Crystal record: WInAl2 (I4/mmm)

WInAl2 was modelled from WZnAl2 (I4/mmm) by replacing Zn by In.

Method
r2SCAN: meta-GGA DFT (our DFT code), gave the structure
HSE06: hybrid DFT (our DFT code), relaxed for itself
PBEsol: plane-wave DFT (our DFT code), relaxed for itself
MACE-MPA-0: machine-learned potential, relaxed for itself

Computing times, on virtual CPUs of a shared Intel Xeon server
Method | k-points | One run
r2SCAN (our DFT code) | 11×11×11 | 43 s on 1 CPU
r2SCAN (VASP) | 11×11×11 | not given
PBEsol (our DFT code) | 11×11×11 | 32 s on 1 CPU
OFR2 (VASP) | 11×11×11 | not given
r2SCAN+SOC (our DFT code) | 11×11×11 | 77 s on 1 CPU
HSE06 (our DFT code) | 9×9×9 | 37 s on 4 CPUs
MACE-MPA-0 | n/a | under 1 s on 1 CPU
One run is the wall time to compute the 4-atom cell from scratch, at fixed geometry with those k-points, plus any analysis of its bands, orbitals and charges, which differs between methods.

A machine-learned potential finds that this structure, once disturbed, distorts and gains at least 14 meV per atom. The Fermi velocity is from interpolated bands, which at times puts it 10 to 20% too low. HSE06 tends to make a metal's bands too wide and its moments too large, so a GGA is often nearer to measurement. The density of states is a broadened average over interpolated bands, and can be 20% or more from the value at the Fermi level itself.

Structure
data_WInAl2
_symmetry_space_group_name_H-M 'I4/mmm'
_symmetry_Int_Tables_number 139
_cell_length_a 3.996
_cell_length_b 3.996
_cell_length_c 8.34
_cell_angle_alpha 90
_cell_angle_beta 90
_cell_angle_gamma 90
loop_
_atom_site_label
_atom_site_fract_x
_atom_site_fract_y
_atom_site_fract_z
Al1 0 0.5 0.25
In1 0 0 0.5
W1 0 0 0

Stability
At 0 K, PBEsol finds it unstable against strain. In r2SCAN it is unstable against its elements.

Properties
Property | r2SCAN | HSE06 | PBEsol | MACE-MPA-0
Formation energy (eV/atom) | 0.205 | 0.236 | 0.200 | 0.185
Volume per atom (Å³) | 16.64 | 16.61 | 16.53 | 16.11
Density of states at E_F (states/eV per atom) | 0.74 | 0.62 | 0.75 | n/a
Highest phonon at Γ (cm⁻¹) | n/a | 315 | 312 | 244
Mean Fermi velocity (10⁵ m/s) | 2.7 | 3.0 | 2.7 | n/a

It has no band gap in r2SCAN, and the states at the Fermi level are mainly W d. It has none in HSE06 either.